Sc3RuLiAg (I4/mmm)

This crystal was built from Sc3RuAg2 (P4/mmm) by replacing 50% of the Ag by Li in an ordered pattern.

Our DFT code relaxed the cell in r2SCAN, with our DFT code's soft PAW datasets, plane waves to 500 eV, Gaussian smearing of 0.1 eV. A copy was also relaxed with the hybrid HSE06 (our DFT code) and PBEsol (our DFT code).

Computing times, on virtual CPUs of a shared AMD EPYC server
Method | k-points | One run
r2SCAN (our DFT code) | 6×6×6 | 59 s on 1 CPU
PBEsol (our DFT code) | 6×6×6 | 34 s on 1 CPU
MS-B86bl (VASP) | 6×6×6 | not given
r2SCAN+rVV10 (our DFT code) | 6×6×6 | 38 s on 1 CPU
HSE06 (our DFT code) | 6×6×6 | 66 s on 8 CPUs
One run is the wall time to compute the 12-atom cell from scratch, at fixed geometry with those k-points, plus any analysis of its bands, orbitals and charges, which differs between methods.

HSE06 tends to make a metal's bands too wide and its moments too large, so a GGA is often nearer to measurement. The density of states is a broadened average over interpolated bands, and can be 20% or more from the value at the Fermi level itself.

data_Sc3RuLiAg
_symmetry_space_group_name_H-M 'I4/mmm'
_symmetry_Int_Tables_number 139
_cell_length_a 4.63
_cell_length_b 4.63
_cell_length_c 21.061
_cell_angle_alpha 90
_cell_angle_beta 90
_cell_angle_gamma 90
loop_
_atom_site_label
_atom_site_fract_x
_atom_site_fract_y
_atom_site_fract_z
Sc1 0 0.5 0.25
Sc2 0 0.5 0.0719
Ru1 0 0 0.5
Ru2 0 0 0
Ag1 0 0 0.3336
Li1 0 0 0.1598

Property | Method and value
Formation energy (eV/atom) | r2SCAN gives −0.333, HSE06 gives −0.386, PBEsol gives −0.307
Volume per atom (Å³) | r2SCAN gives 18.81, HSE06 gives 18.99, PBEsol gives 18.23
Bulk modulus (GPa) | HSE06 gives 74, PBEsol gives 79
Density of states within 0.4 eV of E_F (states/eV per atom) | r2SCAN gives 0.72, HSE06 gives 0.57, PBEsol gives 0.80
Shear modulus (GPa) | HSE06 gives 36, PBEsol gives 38
Debye temperature from elasticity (K) | HSE06 gives 332, PBEsol gives 336

It has no band gap in r2SCAN, and the states at the Fermi level are mainly Sc d. It has none in HSE06 either.

At 0 K, r2SCAN finds no imaginary vibration at the zone centre. Its r2SCAN energy of mixing from Sc3RuAg2 and Sc3RuLi2 in the P4/mmm structure is −28 meV/atom.